LaEuAl8 (Cmmm)

LaEuAl8 was built from SrEuAl8 (Cmmm; itself made from EuAl4 by substitution) by replacing Sr by La.

VASP relaxed the cell in PBE, with PBE PAW potentials (Al, La, Eu), a 500 eV cutoff, Gaussian smearing of 0.1 eV. That geometry also served for r2SCAN+D3(BJ) (VASP). A copy was also relaxed with the machine-learned potential PET-OMat-S.

Computing times, on virtual CPUs of a shared server
Method | k-points | One run
PBE (VASP) | 6×6×5 | 2.6 min on 8 CPUs
r2SCAN+D3(BJ) (VASP) | 6×6×5 | 13 min on 8 CPUs
PET-OMat-S | n/a | under 1 s on 1 CPU
One run is the wall time to compute the 10-atom cell from scratch, at fixed geometry with those k-points, plus any analysis of its bands, orbitals and charges, which differs between methods.

The density of states is a broadened average over interpolated bands, and can be 20% or more from the value at the Fermi level itself. PBE: Without U the 4f levels lie too near the Fermi level. r2SCAN+D3(BJ): Without U the 4f levels lie too near the Fermi level. The spins were started parallel, and another order may lie lower.

Formation energy (eV/atom): PBE gives −0.326, PET-OMat-S gives −0.332
Spin moment per atom (μB): PBE gives 0.70, r2SCAN+D3(BJ) gives 0.71
Volume per atom (Å³): PBE gives 21.25, PET-OMat-S gives 21.30
Bulk modulus (GPa): PET-OMat-S gives 64
Density of states at E_F (states/eV per atom): PBE gives 0.53, r2SCAN+D3(BJ) gives 0.47

It has no band gap in PBE.

At 0 K, PET-OMat-S finds no imaginary vibration in a supercell of 80 atoms.

The crystal is orthorhombic (Cmmm). Its primitive cell in extended XYZ format, in Å:
10
Lattice="3.3839 5.4032 0 -6.3753 -0.0038 0 0 0 6.1715" pbc="T T T"
Al -3.188 -0.002 4.634
Al -3.188 -0.002 1.538
Al -2.61 2.083 0
Al -0.382 3.317 0
Al 1.692 2.702 1.538
Al 1.692 2.702 4.634
Al 2.265 4.784 3.086
Al -5.257 0.616 3.086
La 0 0 0
Eu -1.496 2.7 3.086